Zr2Sn2PtS10 (P-3m1)

The starting structure is that of SnS2 (P-3m1), with 2/5 of the Sn replaced by Zr and 1/5 of the Sn replaced by Pt in one ordered arrangement.

Method
Our DFT code relaxed the cell in r2SCAN+D3(BJ), with our DFT code's soft PAW datasets, plane waves to 500 eV, Gaussian smearing of 0.02 eV. A copy was also relaxed with the hybrid HSE06+D3(BJ) (our DFT code) and rVV10 (our DFT code).

Computing times, on virtual CPUs of a shared AMD EPYC server
Method | k-points | One run
r2SCAN+D3(BJ) (our DFT code) | 8×8×1 | 37 s on 1 CPU
rVV10 (our DFT code) | 8×8×1 | 29 s on 1 CPU
rSCAN (VASP) | 8×8×1 | not given
TASK (GPAW) | 8×8×1 | not given
RS-DDH (VASP) | 5×5×1 | not given
HSE06+D3(BJ) (our DFT code) | 4×4×1 | 54 s on 1 CPU
One run is the wall time to compute the 15-atom cell from scratch, at fixed geometry with those k-points, plus any analysis of its bands, orbitals and charges, which differs between methods. One run of RS-DDH (VASP) leaves out the run for its permittivity. Semilocal runs correct the energies, forces and stresses of HSE06+D3(BJ) (our DFT code) for a coarse k-mesh, and a single run's time leaves them out.

Spin-orbit coupling is left out of the properties listed below, though the crystal holds Pt. The formation energy's elemental references include the S8 molecule. HSE06+D3(BJ) (our DFT code): In tests on layered crystals, this functional made a layer's own lattice about 1% too small, and put the layers about 3% too close. The HSE06+D3(BJ) k-mesh is coarse, which can put its gap about 0.05 eV off.

Structure
The crystal is trigonal (P-3m1). Its primitive cell in extended XYZ format, in Å:
15
Lattice="3.636 0 0 -1.818 3.1489 0 0 0 28.7384" pbc="T T T"
S 0 2.099 24.726
S 1.818 1.05 27.559
S 0 2.099 1.179
S 1.818 1.05 4.013
S 0 2.099 6.928
S 1.818 1.05 9.912
S 0 2.099 12.851
S 1.818 1.05 15.887
S 0 2.099 18.826
S 1.818 1.05 21.81
Zr 0 0 23.267
Zr 0 0 5.471
Sn 0 0 11.382
Sn 0 0 17.357
Pt 0 0 0

Stability
At 0 K, r2SCAN+D3(BJ) finds no imaginary vibration at the zone centre.

Properties
Property | r2SCAN+D3(BJ) | HSE06+D3(BJ) | rVV10
Band gap (eV) | 0.90 | 1.08 | 0.57
Formation energy (eV/atom) | −1.092 | −1.098 | −0.970
Volume per atom (Å³) | 21.94 | 20.66 | 22.48
Bulk modulus (GPa) | n/a | 48 | 40
Harmonic-mean electron mass (m_e) | 0.676 | 0.625 | 0.584

In r2SCAN+D3(BJ) the gap is indirect; the valence edge is mainly S p; the conduction edge is mainly Zr d and S p.